Relaxed structures: In3Al2GaN6

In In3Al2GaN6, every Ga atom was replaced by B or Sc. Each began in the structure of In3Al2GaN6, and the atoms and the lattice relaxed within its symmetry.

In3ScAl2N6 (P31m), held on the lattice of In3Al2GaN6, relaxed in PBEsol (VASP):
{"group": "P31m", "cell": {"a": 5.755, "c": 5.465}, "sites": [["Al", "2b", "1/3", "2/3", 0.002], ["In", "3c", 0, 0.6582, 0.5063], ["N", "1a", 0, 0, 0.3705], ["N", "2b", "1/3", "2/3", 0.3437], ["N", "3c", 0, 0.6394, 0.9005], ["Sc", "1a", 0, 0, 0.9975]]}
